Relaxed structures: TaB2

In TaB2, a fraction x of the Ta atoms was replaced by V. Every composition used one cell of 9 atoms with 3 of these sites, and the atoms and the lattice relaxed.

TaB2 (P6/mmm), relaxed in PBEsol (Quantum ESPRESSO):
{"group": "P6/mmm", "cell": {"a": 3.085, "c": 3.286}, "sites": [["B", "2d", "1/3", "2/3", 0.5], ["Ta", "1a", 0, 0, 0]]}

Ta2VB6 (R-3m), relaxed in PBEsol (Quantum ESPRESSO):
{"group": "R-3m", "cell": {"a": 5.289, "c": 9.643}, "sites": [["B", "18g", 0, 0.3357, 0.5], ["Ta", "6c", 0, 0, 0.335], ["V", "3a", 0, 0, 0]]}

TaV2B6 (R-3m), relaxed in PBEsol (Quantum ESPRESSO):
{"group": "R-3m", "cell": {"a": 5.232, "c": 9.34}, "sites": [["B", "18f", 0, 0.3305, 0], ["Ta", "3b", 0, 0, 0.5], ["V", "6c", 0, 0, 0.1686]]}
